Relaxed structures: Ba2PbSnO6

In Ba2PbSnO6, every Ba atom was replaced by Ca or Sr. Each began in the structure of Ba2PbSnO6, and the atoms and the lattice relaxed within its symmetry.

Sr2PbSnO6 (C2/m), held on the lattice of Ba2PbSnO6, relaxed in PBE (VASP):
{"group": "C2/m", "cell": {"a": 10.459, "b": 6.03, "c": 6.088, "beta": 125.49}, "sites": [["O", "4i", 0.2419, 0, 0.3364], ["O", "8j", 0.0557, 0.2443, 0.8139], ["Pb", "2d", 0, 0.5, 0.5], ["Sn", "2a", 0, 0, 0], ["Sr", "4i", 0.2491, 0.5, 0.2311]]}
